Relaxed structures: TaMoS3Se

One point defect at a time was put into TaMoS3Se: Se-on-S antisite (site 3 of 3); Mo vacancy; Ta-on-Mo antisite. The perfect cell has 36 atoms. Its lattice was held, and the atoms relaxed.

TaMoS3Se (P-3m1), relaxed in r2SCAN+rVV10:
{"group": "P-3m1", "cell": {"a": 3.283, "c": 25.032}, "sites": [["Mo", "2d", "1/3", "2/3", 0.1224], ["S", "2d", "1/3", "2/3", 0.4403], ["S", "2d", "1/3", "2/3", 0.8167], ["S", "2d", "1/3", "2/3", 0.9383], ["Se", "2d", "1/3", "2/3", 0.3094], ["Ta", "2d", "1/3", "2/3", 0.6211]]}

TaMoS3Se (P-3m1), relaxed in rVV10:
{"group": "P-3m1", "cell": {"a": 3.326, "c": 25.046}, "sites": [["Mo", "2d", "1/3", "2/3", 0.1221], ["S", "2d", "1/3", "2/3", 0.441], ["S", "2d", "1/3", "2/3", 0.8163], ["S", "2d", "1/3", "2/3", 0.9395], ["Se", "2d", "1/3", "2/3", 0.3079], ["Ta", "2d", "1/3", "2/3", 0.6212]]}

A neutral Se-on-S antisite (site 3 of 3) in TaMoS3Se (P-3m1), 36-atom cell, relaxed in r2SCAN+rVV10:
{"group": "P31m", "cell": {"a": 5.687, "c": 25.032}, "sites": [["Mo", "1a", 0, 0, 0.8782], ["Mo", "2b", "1/3", "2/3", 0.8781], ["Mo", "3c", 0, 0.6667, 0.122], ["S", "1a", 0, 0, 0.0613], ["S", "1a", 0, 0, 0.1828], ["S", "2b", "1/3", "2/3", 0.0613], ["S", "2b", "1/3", "2/3", 0.1828], ["S", "2b", "1/3", "2/3", 0.5619], ["S", "3c", 0, 0.6665, 0.4388], ["S", "3c", 0, 0.6666, 0.9389], ["S", "3c", 0, 0.6668, 0.8174], ["Se", "1a", 0, 0, 0.5549], ["Se", "1a", 0, 0, 0.6916], ["Se", "2b", "1/3", "2/3", 0.6931], ["Se", "3c", 0, 0.6667, 0.3078], ["Ta", "1a", 0, 0, 0.3772], ["Ta", "2b", "1/3", "2/3", 0.3773], ["Ta", "3c", 0, 0.6638, 0.6234]]}

A neutral Se-on-S antisite (site 3 of 3) in TaMoS3Se (P-3m1), 36-atom cell, relaxed in rVV10:
{"group": "P31m", "cell": {"a": 5.76, "c": 25.046}, "sites": [["Mo", "1a", 0, 0, 0.8786], ["Mo", "2b", "1/3", "2/3", 0.8786], ["Mo", "3c", 0, 0.6667, 0.1217], ["S", "1a", 0, 0, 0.0601], ["S", "1a", 0, 0, 0.1832], ["S", "2b", "1/3", "2/3", 0.0601], ["S", "2b", "1/3", "2/3", 0.1833], ["S", "2b", "1/3", "2/3", 0.5613], ["S", "3c", 0, 0.6665, 0.4393], ["S", "3c", 0, 0.6666, 0.9401], ["S", "3c", 0, 0.6669, 0.817], ["Se", "1a", 0, 0, 0.5539], ["Se", "1a", 0, 0, 0.6931], ["Se", "2b", "1/3", "2/3", 0.6947], ["Se", "3c", 0, 0.6666, 0.3063], ["Ta", "1a", 0, 0, 0.377], ["Ta", "2b", "1/3", "2/3", 0.3771], ["Ta", "3c", 0, 0.6637, 0.6235]]}

A neutral Mo vacancy in TaMoS3Se (P-3m1), 36-atom cell, relaxed in r2SCAN+rVV10:
35
Lattice="4.9249 2.8434 0 4.9249 -2.8434 0 0 0 -25.0323" pbc="T T T"
S 6.553 -1.893 -23.515
S 4.912 0.951 -23.507
S 8.195 0.951 -23.512
Mo 4.912 -0.945 -21.989
Mo 8.195 -0.945 -21.989
Mo 6.554 1.899 -21.989
S 6.553 -1.893 -20.467
S 4.912 0.951 -20.465
S 8.195 0.951 -20.466
Se 4.912 -0.945 -17.277
Se 8.195 -0.945 -17.277
Se 6.553 1.899 -17.277
Ta 6.553 -1.893 -15.537
Ta 4.912 0.951 -15.537
Ta 8.195 0.951 -15.538
S 4.912 -0.945 -13.998
S 8.195 -0.945 -13.998
S 6.553 1.898 -13.998
S 6.553 -1.893 -10.982
S 4.912 0.951 -10.983
S 8.195 0.951 -10.984
Ta 4.912 -0.945 -9.444
Ta 8.195 -0.945 -9.444
Ta 6.553 1.899 -9.444
Se 6.553 -1.893 -7.699
Se 4.912 0.951 -7.703
Se 8.195 0.951 -7.707
S 4.779 -0.951 -4.542
S 8.256 -0.827 -4.542
S 6.625 1.787 -4.542
Mo 4.912 0.951 -3.387
Mo 8.195 0.951 -2.727
S 4.853 -0.828 -1.576
S 6.481 1.79 -1.576
S 3.4 1.891 -1.576

A neutral Mo vacancy in TaMoS3Se (P-3m1), 36-atom cell, relaxed in rVV10:
35
Lattice="4.9884 2.88 0 4.9884 -2.88 0 0 0 -25.0463" pbc="T T T"
S 6.638 -1.917 -23.553
S 4.975 0.963 -23.544
S 8.301 0.963 -23.547
Mo 4.975 -0.958 -22.005
Mo 8.3 -0.957 -22.005
Mo 6.638 1.923 -22.005
S 6.638 -1.917 -20.463
S 4.975 0.963 -20.461
S 8.301 0.963 -20.461
Se 4.975 -0.957 -17.323
Se 8.301 -0.957 -17.323
Se 6.638 1.923 -17.323
Ta 6.638 -1.917 -15.547
Ta 4.975 0.963 -15.547
Ta 8.301 0.963 -15.548
S 4.975 -0.957 -13.988
S 8.301 -0.957 -13.988
S 6.638 1.923 -13.988
S 6.638 -1.917 -11.008
S 4.975 0.963 -11.01
S 8.301 0.963 -11.01
Ta 4.975 -0.957 -9.451
Ta 8.301 -0.957 -9.451
Ta 6.637 1.923 -9.451
Se 6.638 -1.917 -7.669
Se 4.975 0.963 -7.675
Se 8.301 0.963 -7.678
S 4.85 -0.966 -4.554
S 8.355 -0.844 -4.554
S 6.708 1.819 -4.554
Mo 4.975 0.963 -3.393
Mo 8.301 0.963 -2.708
S 4.922 -0.843 -1.551
S 6.566 1.82 -1.551
S 3.437 1.912 -1.551

A neutral Ta-on-Mo antisite in TaMoS3Se (P-3m1), 36-atom cell, relaxed in r2SCAN+rVV10:
{"group": "P31m", "cell": {"a": 5.687, "c": 25.032}, "sites": [["Mo", "2b", "1/3", "2/3", 0.8779], ["Mo", "3c", 0, 0.6667, 0.1219], ["S", "1a", 0, 0, 0.0611], ["S", "1a", 0, 0, 0.1827], ["S", "1a", 0, 0, 0.5601], ["S", "2b", "1/3", "2/3", 0.0611], ["S", "2b", "1/3", "2/3", 0.1827], ["S", "2b", "1/3", "2/3", 0.5601], ["S", "3c", 0, 0.6615, 0.8168], ["S", "3c", 0, 0.6617, 0.9387], ["S", "3c", 0, 0.6667, 0.4402], ["Se", "1a", 0, 0, 0.6912], ["Se", "2b", "1/3", "2/3", 0.6912], ["Se", "3c", 0, 0.6667, 0.3092], ["Ta", "1a", 0, 0, 0.3787], ["Ta", "1a", 0, 0, 0.8778], ["Ta", "2b", "1/3", "2/3", 0.3787], ["Ta", "3c", 0, 0.6666, 0.6216]]}

A neutral Ta-on-Mo antisite in TaMoS3Se (P-3m1), 36-atom cell, relaxed in rVV10:
{"group": "P31m", "cell": {"a": 5.76, "c": 25.046}, "sites": [["Mo", "2b", "1/3", "2/3", 0.8781], ["Mo", "3c", 0, 0.6667, 0.1217], ["S", "1a", 0, 0, 0.0602], ["S", "1a", 0, 0, 0.1833], ["S", "1a", 0, 0, 0.5592], ["S", "2b", "1/3", "2/3", 0.0602], ["S", "2b", "1/3", "2/3", 0.1833], ["S", "2b", "1/3", "2/3", 0.5592], ["S", "3c", 0, 0.6617, 0.8163], ["S", "3c", 0, 0.6619, 0.9398], ["S", "3c", 0, 0.6667, 0.4409], ["Se", "1a", 0, 0, 0.6924], ["Se", "2b", "1/3", "2/3", 0.6924], ["Se", "3c", 0, 0.6667, 0.3078], ["Ta", "1a", 0, 0, 0.3787], ["Ta", "1a", 0, 0, 0.8781], ["Ta", "2b", "1/3", "2/3", 0.3787], ["Ta", "3c", 0, 0.6667, 0.6215]]}
